Cubic ZrRuFeGe from first principles

ZrRuFeGe was modelled from TiRuFeGe (F-43m) by replacing Ti by Zr.

VASP relaxed the cell in r2SCAN, with PBE PAW potentials (Fe, Ge_d, Zr_sv, Ru_pv), a 500 eV cutoff, Gaussian smearing of 0.1 eV. That geometry also served for the hybrid HSE06 (VASP). A copy was also relaxed with PBEsol (GPAW).

Computing times, on virtual CPUs of a shared Intel Xeon server
Method | k-points | One run
r2SCAN (VASP) | 11×11×11 | not given
PBEsol (GPAW) | 11×11×11 | 48 s on 2 CPUs
PBE0 (VASP) | 6×6×6 | not given
HSE06 (VASP) | 6×6×6 | not given
RPA@r2SCAN (VASP) | n/a | not given
One run is the wall time to compute the 4-atom cell from scratch, at fixed geometry with those k-points, plus any analysis of its bands, orbitals and charges, which differs between methods. The RPA's time for a cell covers about twenty starts of its program, on the primitive cell and several k-meshes, which count as one run.

The properties listed below are for a state with no moment on Fe. Optical values are for the mean permittivity over polarisations, from direct transitions, broadened by 0.1 eV or more, and lack excitons, local fields and phonons. They have a k-mesh of their own (22×22×22), which can leave them a few per cent off. For HSE06 they come from the transitions of r2SCAN, all moved by the difference between the direct gaps, which can jump by a few tenths of an eV where that gap changes its k-point or its bands. The onset of absorption is not the band gap. In tests on known crystals, it was typically 23% too low in PBEsol and 8% too low in r2SCAN, but 9% too high with the hybrid HSE06.

The crystal is cubic (F-43m). Its primitive cell in extended XYZ format, in Å:
4
Lattice="0 3.0644 3.0644 3.0644 0 3.0644 3.0644 3.0644 0" pbc="T T T"
Zr 0 0 0
Fe 4.597 4.597 4.597
Ge 3.064 3.064 3.064
Ru 1.532 1.532 1.532

At 0 K, PBEsol finds no imaginary vibration at the zone centre. The RPA's numerical error is about 5 meV per atom in a crystal with a clear gap and 15 in one without, or at times three times that, so it doesn't resolve smaller differences. Its formation energies count from magnetic elements whose own energies can be 0.1 to 0.2 eV per atom off. In RPA@r2SCAN (VASP), at the r2SCAN geometry, this crystal's formation energy from the elements is −0.440 eV/atom.

Property | r2SCAN | HSE06 | PBEsol
Band gap (eV) | 0.36 | 1.41 | 0.03
Formation energy (eV/atom) | −0.375 | n/a | −0.494
Volume per atom (Å³) | 14.39 | n/a | 14.13
Onset of strong absorption (10 per μm), in eV | 1.10 | 1.94 | 0.73
Reflectance at 589 nm (%) | 54.4 | 50.3 | 54.3
Refractive index at 589 nm | 5.70 | 5.76 | 4.71

In r2SCAN the gap is indirect; the valence edge is mainly Fe d, Ru d and Zr d; the conduction edge is mainly Fe d and Ru d. PBE0 typically makes a semiconductor's gap 0.5 eV too wide. The hybrid PBE0 in the program VASP disagrees on the band gap, giving 2.03 eV.